Relaxed structures: CuReO4

In CuReO4, every Cu atom was replaced by Li, Ag or Au. Each began in the structure of CuReO4, and the atoms and the lattice relaxed within its symmetry.

CuReO4 (I-4), relaxed in PBEsol (VASP):
{"group": "I-4", "cell": {"a": 5.969, "c": 8.5}, "sites": [["Cu", "2a", 0, 0, 0], ["O", "8g", 0.0317, 0.2615, 0.8694], ["Re", "2d", 0, 0.5, 0.75]]}

CuReO4 (I-4), relaxed in mBEEF (VASP):
{"group": "I-4", "cell": {"a": 5.712, "c": 8.374}, "sites": [["Cu", "2a", 0, 0, 0], ["O", "8g", 0.0952, 0.2689, 0.87], ["Re", "2d", 0, 0.5, 0.75]]}

CuReO4 (I-4), relaxed in HSE06 (VASP):
{"group": "I-4", "cell": {"a": 6.019, "c": 8.637}, "sites": [["Cu", "2a", 0, 0, 0], ["O", "8g", 0.0413, 0.2684, 0.8658], ["Re", "2d", 0, 0.5, 0.75]]}

LiReO4 (I-4), relaxed in r2SCAN (VASP):
{"group": "I-4", "cell": {"a": 5.947, "c": 8.447}, "sites": [["Li", "2a", 0, 0, 0], ["O", "8g", 0.0235, 0.2628, 0.8686], ["Re", "2d", 0, 0.5, 0.75]]}

AgReO4 (I-4), relaxed in r2SCAN (VASP):
{"group": "I-4", "cell": {"a": 6.139, "c": 9.035}, "sites": [["Ag", "2a", 0, 0, 0], ["O", "8g", 0.1012, 0.291, 0.8611], ["Re", "2d", 0, 0.5, 0.75]]}

AgReO4 (I-4), relaxed in mBEEF (VASP):
{"group": "I-4", "cell": {"a": 6.317, "c": 9.156}, "sites": [["Ag", "2a", 0, 0, 0], ["O", "8g", 0.08, 0.2904, 0.8591], ["Re", "2d", 0, 0.5, 0.75]]}

AuReO4 (I-4), unstable to distortion according to a learned potential, relaxed in r2SCAN (VASP) (doubtful: it relaxed to a cell whose proportions differ from the given one's by over 8%):
{"group": "I-4", "cell": {"a": 4.419, "c": 11.06}, "sites": [["Au", "2a", 0, 0, 0], ["O", "8g", 0.2107, 0.257, 0.8425], ["Re", "2d", 0, 0.5, 0.75]]}

AuReO4 (I-4), unstable to distortion according to a learned potential, relaxed in mBEEF (VASP):
{"group": "I-4", "cell": {"a": 4.669, "c": 10.963}, "sites": [["Au", "2a", 0, 0, 0], ["O", "8g", 0.1854, 0.26, 0.8425], ["Re", "2d", 0, 0.5, 0.75]]}
